Relaxed structures: Sc2Ge2Te5

In Sc2Ge2Te5, every Sc atom was replaced by Ga or Y. Each began in the structure of Sc2Ge2Te5, and the atoms and the lattice relaxed within its symmetry.

Ga2Ge2Te5 (P-3m1), held on the lattice of Sc2Ge2Te5, relaxed in rVV10:
{"group": "P-3m1", "cell": {"a": 4.235, "c": 17.247}, "sites": [["Ga", "2c", 0, 0, 0.3253], ["Ge", "2d", "1/3", "2/3", 0.893], ["Te", "1a", 0, 0, 0], ["Te", "2d", "1/3", "2/3", 0.2041], ["Te", "2d", "1/3", "2/3", 0.5957]]}
